Relaxed structures: Cu7S5SeTe

Hydrostatic pressure was applied to Cu7S5SeTe. The atoms and the lattice relaxed at each pressure.

Cu7S5SeTe (R3m), at 3 GPa, relaxed in r2SCAN (VASP):
{"group": "R3m", "cell": {"a": 3.618, "c": 66.474}, "sites": [["Cu", "3a", 0, 0, 0.0014], ["Cu", "3a", 0, 0, 0.0967], ["Cu", "3a", 0, 0, 0.1868], ["Cu", "3a", 0, 0, 0.2908], ["Cu", "3a", 0, 0, 0.475], ["Cu", "3a", 0, 0, 0.5647], ["Cu", "3a", 0, 0, 0.7126], ["S", "3a", 0, 0, 0.1533], ["S", "3a", 0, 0, 0.4414], ["S", "3a", 0, 0, 0.5322], ["S", "3a", 0, 0, 0.6797], ["S", "3a", 0, 0, 0.9679], ["Se", "3a", 0, 0, 0.0616], ["Te", "3a", 0, 0, 0.2525]]}

Cu7S5SeTe (R3m), at 3 GPa, relaxed in PBEsol (VASP):
{"group": "R3m", "cell": {"a": 3.576, "c": 66.519}, "sites": [["Cu", "3a", 0, 0, 0.2875], ["Cu", "3a", 0, 0, 0.4355], ["Cu", "3a", 0, 0, 0.5251], ["Cu", "3a", 0, 0, 0.7094], ["Cu", "3a", 0, 0, 0.8133], ["Cu", "3a", 0, 0, 0.9032], ["Cu", "3a", 0, 0, 0.9987], ["S", "3a", 0, 0, 0.0319], ["S", "3a", 0, 0, 0.3202], ["S", "3a", 0, 0, 0.4679], ["S", "3a", 0, 0, 0.5584], ["S", "3a", 0, 0, 0.8465], ["Se", "3a", 0, 0, 0.9382], ["Te", "3a", 0, 0, 0.7474]]}

Cu7S5SeTe (R3m), at 6 GPa, relaxed in r2SCAN (VASP):
{"group": "R3m", "cell": {"a": 3.57, "c": 66.273}, "sites": [["Cu", "3a", 0, 0, 0.2874], ["Cu", "3a", 0, 0, 0.4354], ["Cu", "3a", 0, 0, 0.5251], ["Cu", "3a", 0, 0, 0.7094], ["Cu", "3a", 0, 0, 0.8133], ["Cu", "3a", 0, 0, 0.9033], ["Cu", "3a", 0, 0, 0.9987], ["S", "3a", 0, 0, 0.0319], ["S", "3a", 0, 0, 0.3202], ["S", "3a", 0, 0, 0.4678], ["S", "3a", 0, 0, 0.5584], ["S", "3a", 0, 0, 0.8466], ["Se", "3a", 0, 0, 0.9383], ["Te", "3a", 0, 0, 0.7474]]}

Cu7S5SeTe (R3m), at 6 GPa, relaxed in PBEsol (VASP):
{"group": "R3m", "cell": {"a": 3.522, "c": 66.577}, "sites": [["Cu", "3a", 0, 0, 0.2877], ["Cu", "3a", 0, 0, 0.4357], ["Cu", "3a", 0, 0, 0.5253], ["Cu", "3a", 0, 0, 0.7097], ["Cu", "3a", 0, 0, 0.8135], ["Cu", "3a", 0, 0, 0.9034], ["Cu", "3a", 0, 0, 0.9989], ["S", "3a", 0, 0, 0.0317], ["S", "3a", 0, 0, 0.32], ["S", "3a", 0, 0, 0.4678], ["S", "3a", 0, 0, 0.5581], ["S", "3a", 0, 0, 0.8464], ["Se", "3a", 0, 0, 0.938], ["Te", "3a", 0, 0, 0.7472]]}

Cu7S5SeTe (R3m), at 9 GPa, relaxed in r2SCAN (VASP):
{"group": "R3m", "cell": {"a": 3.523, "c": 66.238}, "sites": [["Cu", "3a", 0, 0, 0.2875], ["Cu", "3a", 0, 0, 0.4356], ["Cu", "3a", 0, 0, 0.5253], ["Cu", "3a", 0, 0, 0.7097], ["Cu", "3a", 0, 0, 0.8135], ["Cu", "3a", 0, 0, 0.9035], ["Cu", "3a", 0, 0, 0.9988], ["S", "3a", 0, 0, 0.0318], ["S", "3a", 0, 0, 0.32], ["S", "3a", 0, 0, 0.4677], ["S", "3a", 0, 0, 0.5583], ["S", "3a", 0, 0, 0.8464], ["Se", "3a", 0, 0, 0.9381], ["Te", "3a", 0, 0, 0.7473]]}

Cu7S5SeTe (R3m), at 9 GPa, relaxed in PBEsol (VASP):
{"group": "R3m", "cell": {"a": 3.464, "c": 66.914}, "sites": [["Cu", "3a", 0, 0, 0.0009], ["Cu", "3a", 0, 0, 0.0964], ["Cu", "3a", 0, 0, 0.1862], ["Cu", "3a", 0, 0, 0.2898], ["Cu", "3a", 0, 0, 0.4745], ["Cu", "3a", 0, 0, 0.5641], ["Cu", "3a", 0, 0, 0.7122], ["S", "3a", 0, 0, 0.1539], ["S", "3a", 0, 0, 0.4422], ["S", "3a", 0, 0, 0.5324], ["S", "3a", 0, 0, 0.6803], ["S", "3a", 0, 0, 0.9685], ["Se", "3a", 0, 0, 0.0623], ["Te", "3a", 0, 0, 0.2529]]}

Cu7S5SeTe (R3m), at 12 GPa, relaxed in r2SCAN (VASP):
{"group": "R3m", "cell": {"a": 3.474, "c": 66.403}, "sites": [["Cu", "3a", 0, 0, 0.001], ["Cu", "3a", 0, 0, 0.0964], ["Cu", "3a", 0, 0, 0.1863], ["Cu", "3a", 0, 0, 0.2899], ["Cu", "3a", 0, 0, 0.4746], ["Cu", "3a", 0, 0, 0.5642], ["Cu", "3a", 0, 0, 0.7124], ["S", "3a", 0, 0, 0.1538], ["S", "3a", 0, 0, 0.442], ["S", "3a", 0, 0, 0.5323], ["S", "3a", 0, 0, 0.6803], ["S", "3a", 0, 0, 0.9684], ["Se", "3a", 0, 0, 0.0621], ["Te", "3a", 0, 0, 0.2528]]}

Cu7S5SeTe (R3m), at 12 GPa, relaxed in PBEsol (VASP):
{"group": "R3m", "cell": {"a": 3.405, "c": 67.39}, "sites": [["Cu", "3a", 0, 0, 0.0006], ["Cu", "3a", 0, 0, 0.0961], ["Cu", "3a", 0, 0, 0.186], ["Cu", "3a", 0, 0, 0.2894], ["Cu", "3a", 0, 0, 0.4743], ["Cu", "3a", 0, 0, 0.5639], ["Cu", "3a", 0, 0, 0.712], ["S", "3a", 0, 0, 0.1542], ["S", "3a", 0, 0, 0.4425], ["S", "3a", 0, 0, 0.5326], ["S", "3a", 0, 0, 0.6807], ["S", "3a", 0, 0, 0.9688], ["Se", "3a", 0, 0, 0.0625], ["Te", "3a", 0, 0, 0.2531]]}
